Relaxed structures: Hf2S3O

Films of Hf2S3O with (001) faces were cut to different thicknesses. Each has the bulk's composition, and bare surfaces. Indices refer to the conventional cell of the ordered crystal (P21). The in-plane lattice was held at the bulk's, and all atoms relaxed.

The (001) surface of Hf2S3O (P21), 6.6 Å film, relaxed in PBE (Quantum ESPRESSO):
12
Lattice="5.8461 0 0 0 5.9864 0 0 0 17.9589" pbc="T T F"
S 0.016 0.722 6.122
S 2.469 2.928 6.378
Hf 1.11 4.806 6.95
Hf 1.201 1.742 8.155
S 5.312 3.6 8.22
O 2.117 5.801 8.358
O 2.471 2.808 9.601
S 5.123 0.607 9.739
Hf 3.387 4.735 9.804
Hf 3.479 1.813 11.009
S 2.119 5.921 11.581
S 4.572 3.715 11.837

The (001) surface of Hf2S3O (P21), 13.1 Å film, relaxed in PBE (Quantum ESPRESSO):
24
Lattice="5.8461 0 0 0 5.9864 0 0 0 24.5297" pbc="T T F"
S 0.257 0.959 6.002
Hf 1.158 4.918 6.798
S 2.73 3.101 6.865
S 5.422 3.725 8.092
O 2.074 5.863 8.278
Hf 1.122 1.739 8.378
Hf 3.293 4.494 9.373
S 4.884 0.672 9.53
O 2.376 2.665 9.819
Hf 3.463 1.689 11.345
S 4.826 3.74 11.33
S 1.998 5.635 11.27
S 4.979 0.746 13.2
Hf 0.496 4.682 13.185
S 1.961 2.642 13.26
O 1.583 5.658 14.711
S 4.922 3.665 14.999
Hf 0.666 1.501 15.156
Hf 2.837 4.732 16.152
O 1.886 2.869 16.252
S 4.384 0.731 16.438
S 1.23 0.107 17.665
Hf 2.801 1.925 17.732
S 3.703 3.952 18.528

The (001) surface of Hf2S3O (P21), 19.7 Å film, relaxed in PBE (Quantum ESPRESSO):
36
Lattice="5.8461 0 0 0 5.9864 0 0 0 31.1005" pbc="T T F"
S 0.254 1.021 6.007
Hf 1.177 4.979 6.771
S 2.746 3.145 6.897
S 5.446 3.794 8.07
O 2.093 5.919 8.249
Hf 1.126 1.784 8.407
Hf 3.3 4.524 9.333
S 4.869 0.744 9.522
O 2.355 2.727 9.853
S 2.014 5.703 11.222
S 4.849 3.785 11.269
Hf 3.484 1.745 11.374
S 5.043 0.787 13.124
Hf 0.518 4.716 13.102
S 2.084 2.745 13.495
O 1.569 5.677 14.636
S 5.012 3.604 14.87
Hf 0.567 1.4 15.313
Hf 2.763 4.394 15.788
S 4.164 0.611 16.231
O 1.761 2.683 16.465
S 1.246 5.738 17.606
Hf 2.812 1.722 17.998
S 4.134 3.78 17.976
Hf 5.693 4.738 19.727
S 4.328 0.792 19.832
S 1.317 2.71 19.878
O 0.976 5.72 21.247
S 4.307 3.737 21.579
Hf 0.031 1.531 21.768
Hf 2.205 4.777 22.694
O 1.237 2.926 22.851
S 3.73 0.8 23.031
S 0.584 0.152 24.203
Hf 2.153 1.986 24.329
S 3.076 4.015 25.094
